ZrWS3Te (P3m1)

This crystal was derived from MoReS3Te (P3m1; itself made from MoS2 by substitution) by replacing Mo by Zr, then replacing Re by W.

The geometry is from PBE+D3(BJ) (VASP, 450 eV cutoff) under symmetry constraints.

Computing times, on virtual CPUs of a shared server
Method | k-points | One run
PBE+D3(BJ) (VASP) | 13×13×3 | 1.9 min on 1 CPU
SCAN (VASP) | 13×13×3 | 8.5 min on 1 CPU
One run is the wall time to compute the 6-atom cell from scratch, at fixed geometry with those k-points, plus any analysis of its bands, orbitals and charges, which differs between methods.

The density of states is a broadened average over interpolated bands, and can be 20% or more from the value at the Fermi level itself. The formation energy's elemental references include the S8 molecule.

The crystal is trigonal (P3m1). Its primitive cell in JSON:
{"lattice_angstrom": [[1.6574, -2.8708, 0.0], [1.6574, 2.8708, 0.0], [0.0, 0.0, 12.895]], "species": ["S", "S", "S", "Zr", "Te", "W"], "fractional": [[0.0, 0.0, 0.5999], [0.6667, 0.3333, 0.3775], [0.6667, 0.3333, 0.1416], [0.6667, 0.3333, 0.7229], [0.0, 0.0, 0.8985], [0.0, 0.0, 0.2596]]}

Property | PBE+D3(BJ)
Formation energy (eV/atom) | −0.912
Volume per atom (Å³) | 20.45
Density of states at E_F (states/eV per atom) | 0.61

It has no band gap in PBE+D3(BJ), and the states at the Fermi level are mainly Zr d and Te p.